Relaxed structures: TiTaRu2

In TiTaRu2, every Ru atom was replaced by Cu or Ir. Each began in the structure of TiTaRu2, and the atoms and the lattice relaxed within its symmetry.

TiTaCu2 (P4/mmm), spin-polarized, unstable to distortion according to a learned potential, relaxed in LDA (VASP):
{"group": "P4/mmm", "cell": {"a": 2.97, "c": 6.271}, "sites": [["Cu", "2h", 0.5, 0.5, 0.2716], ["Ta", "1a", 0, 0, 0], ["Ti", "1b", 0, 0, 0.5]]}

TiTaIr2 (P4/mmm), relaxed in LDA (VASP):
{"group": "P4/mmm", "cell": {"a": 2.876, "c": 7.196}, "sites": [["Ir", "2h", 0.5, 0.5, 0.2692], ["Ta", "1a", 0, 0, 0], ["Ti", "1b", 0, 0, 0.5]]}

TiTaCu2 (P4/mmm), held on the lattice of TiTaRu2, spin-polarized, relaxed in PBEsol (our DFT code):
{"group": "P4/mmm", "cell": {"a": 3.063, "c": 6.296}, "sites": [["Cu", "2h", 0.5, 0.5, 0.2696], ["Ta", "1a", 0, 0, 0], ["Ti", "1b", 0, 0, 0.5]]}

TiTaCu2 (P4/mmm), held on the lattice of TiTaRu2, spin-polarized, relaxed in LDA (VASP):
{"group": "P4/mmm", "cell": {"a": 3.042, "c": 6.265}, "sites": [["Cu", "2h", 0.5, 0.5, 0.2713], ["Ta", "1a", 0, 0, 0], ["Ti", "1b", 0, 0, 0.5]]}
